Monoclinic CuAsBr4 from first principles

CuAsBr4 was built from CuSbCl4 (C2/m; itself made from CoCl2 by substitution) by replacing Sb by As, then replacing Cl by Br.

We optimised the atoms and lattice with plane-wave PBE+D3(BJ) in our DFT code, keeping the symmetry. We then ran the hybrid B3PW91 (PySCF) on the result. For comparison we relaxed it with the machine-learned potential PET-OMat-S+D3(BJ).

Computing times, on virtual CPUs of a shared Intel Xeon (Granite Rapids) server
Method | k-points | One run
PBE+D3(BJ) (our DFT code) | 8×8×4 | 69 s on 1 CPU
r2SCAN+D3(BJ) (our DFT code) | 8×8×4 | 2.2 min on 1 CPU
B3PW91 (PySCF) | 4×4×2 | not given
PET-OMat-S+D3(BJ) | n/a | under 1 s on 1 CPU
One run is the wall time to compute the 6-atom cell from scratch, at fixed geometry with those k-points, plus any analysis of its bands, orbitals and charges, which differs between methods.

A machine-learned potential finds that this structure, once disturbed, distorts and gains at least 24 meV per atom. The formation energy's elemental references include the Br2 molecule.

Band gap (eV): PBE+D3(BJ) gives 0.23, B3PW91 gives 1.10
Formation energy (eV/atom): PBE+D3(BJ) gives −0.485, PET-OMat-S+D3(BJ) gives −0.539
Volume per atom (Å³): PBE+D3(BJ) gives 26.00, PET-OMat-S+D3(BJ) gives 25.76
Highest TO phonon at Γ (cm⁻¹): PBE+D3(BJ) gives 222, PET-OMat-S+D3(BJ) gives 222

The PBE+D3(BJ) gap is so narrow that the bands may be crossed or inverted. Local-orbital LDA in the program SIESTA disagrees on the formation energy, giving −0.688 eV/atom.

At 0 K, PBE+D3(BJ) finds it unstable against strain.

The crystal is monoclinic (C2/m). Its primitive cell in extended XYZ format, in Å:
6
Lattice="6.2214 -1.8807 0.1097 6.2214 1.8807 0.1097 -0.9722 0 6.6491" pbc="T T T"
Br 1.259 0 2.538
Br 4.667 0 1.002
Br 6.803 0 5.866
Br 10.212 0 4.33
Cu 0 0 0
As 5.735 0 3.434